Crystal record: CoCuGe3 (P3m1)

CoCuGe3 was modelled from CoCuGa3 (P3m1; itself made from Ni2Ga3 by substitution) by replacing Ga by Ge.

PBE: plane-wave DFT (GPAW), gave the structure
PET-OMat-S: machine-learned potential, relaxed for itself
LDA: plane-wave DFT (VASP), relaxed for itself

Computing times, on virtual CPUs of a shared server
Method | k-points | One run
PBE (GPAW) | 10×10×7 | 78 s on 2 CPUs
LDA (VASP) | 10×10×7 | not given
LAK (VASP) | 10×10×7 | not given
PET-OMat-S | n/a | under 1 s on 1 CPU
One run is the wall time to compute the 5-atom cell from scratch, at fixed geometry with those k-points, plus any analysis of its bands, orbitals and charges, which differs between methods.

A machine-learned potential finds that this structure, once disturbed, distorts and gains at least 64 meV per atom. The density of states is a broadened average over interpolated bands, and can be 20% or more from the value at the Fermi level itself. The properties listed below are for a state with no moment on Co.

The crystal is trigonal (P3m1). Its primitive cell in extended XYZ format, in Å:
5
Lattice="2.109 -3.6529 0 -4.218 0 0 0 0 -5.0156" pbc="T T T"
Co 0 0 -0.715
Cu 0 -2.435 -4.197
Ge 0 0 -3.196
Ge 0 -2.435 -1.733
Ge -2.109 -1.218 -0.19

Formation energy (eV/atom): PBE gives 0.096, PET-OMat-S gives 0.083, LDA gives 0.034
Volume per atom (Å³): PBE gives 15.46, PET-OMat-S gives 15.44, LDA gives 14.32
Density of states at E_F (states/eV per atom): PBE gives 0.53, LDA gives 0.47

It has no band gap in PBE, and the states at the Fermi level are mainly Co d.

At 0 K, PET-OMat-S finds almost no stiffness against one strain. In PBE it is unstable against its elements.